Monoclinic Al3BAs3P from first principles

Al3BAs3P was derived from Ga3BAs4 (Cm; itself made from GaAs by substitution) by replacing Ga by Al, then replacing 25% of the As by P in an ordered pattern.

How was it computed?
r2SCAN: meta-GGA DFT (VASP), gave the structure
G0W0@r2SCAN: many-body GW (VASP), at the r2SCAN geometry

Computing times, on virtual CPUs of a shared Intel Xeon server
Method | k-points | One run
r2SCAN (VASP) | 8×8×4 | 3.8 min on 2 CPUs
HSE06 (VASP) | 4×4×2 | 3.5 min on 4 CPUs
G0W0@r2SCAN (VASP) | 4×4×2 | 29 min on 16 CPUs
evGW0@r2SCAN (VASP) | 3×3×2 | 13 min on 16 CPUs
One run is the wall time to compute the 8-atom cell from scratch, at fixed geometry with those k-points, plus any analysis of its bands, orbitals and charges, which differs between methods.

The G0W0@r2SCAN gap is rough, as its basis and k-mesh aren't fully converged. The formation energy's elemental references include orthorhombic P.

Where are the atoms?
The crystal is monoclinic (Cm). Its primitive cell in JSON:
{"lattice_angstrom": [[6.3167, -1.9027, 0.0234], [6.3167, 1.9027, 0.0234], [-1.1247, 0.0, 6.5912]], "species": ["B", "Al", "Al", "Al", "P", "As", "As", "As"], "fractional": [[0.0065, 0.0065, 0.0055], [0.4996, 0.4996, 0.4988], [0.2519, 0.2519, 0.7705], [0.7429, 0.7429, 0.2305], [0.1658, 0.1658, 0.0571], [0.6945, 0.6945, 0.5639], [0.449, 0.449, 0.8458], [0.9397, 0.9397, 0.2779]]}

What does the calculation predict?
Method | Band gap (eV) | Formation energy (eV/atom) | Volume per atom (Å³) | Bulk modulus (GPa)
r2SCAN | 1.20 | −0.417 | 19.82 | 89
G0W0@r2SCAN | 1.79 | n/a | n/a | n/a

In r2SCAN the gap is indirect; the valence edge is mainly As p. The self-consistent evGW0@r2SCAN in the program VASP gives a band gap of 1.85 eV. PBEsol in the program GPAW disagrees on the formation energy, giving −0.264 eV/atom.

What is known of its stability?
At 0 K, PBEsol in the program GPAW finds no imaginary vibration at the zone centre. Its r2SCAN energy of mixing from Al3BAs4 and Al3BP4 in the Cm structure is −14 meV/atom.